Tetragonal MoFe2Al from first principles

This crystal was derived from VFe2Al (Fm-3m) by replacing V by Nb, then replacing Nb by Mo.

The geometry is from PBE (VASP, 450 eV cutoff) under symmetry constraints. Values from r2SCAN (VASP) follow a separate relaxation.

Computing times, on virtual CPUs of a shared server
Method | k-points | Work | Runs | Total CPU time
PBE (VASP) | 8×8×6 | 5 cells of 8 atoms, relaxed | 26 | 2.8 h
r2SCAN (VASP) | 8×8×6 | 5 cells of 8 atoms, relaxed | 20 | 2.7 h
This crystal was computed as one of a series. A total includes any relaxation, mostly from another method's geometry, and further runs for band edges, spin states, other properties or references, whose cells and meshes can differ.

The density of states is a broadened average over interpolated bands, and can be 20% or more from the value at the Fermi level itself. Bulk MoFe2Al was computed with one antiparallel order, which can lower its symmetry. At its relaxed geometry under PBE, the parallel order ends about 55 meV per magnetic atom higher, and no other order was tried.

The crystal is tetragonal, I4/mmm (No. 139), with a = 4.193 Å, c = 5.754 Å. Its sites are Al 2a (0, 0, 0); Mo 2b (0, 0, 1/2); Fe 4d (0, 1/2, 1/4).

The machine-learned potential SevenNet-l3i5 relaxes the crystal into a higher symmetry, or very nearly so.

Formation energy (eV/atom): PBE gives −0.215
Volume per atom (Å³): PBE gives 12.65, r2SCAN gives 12.94
Density of states within 0.4 eV of E_F (states/eV per atom): PBE gives 0.66, r2SCAN gives 0.57

It has no band gap in PBE, and the states at the Fermi level are mainly Fe d and Mo d.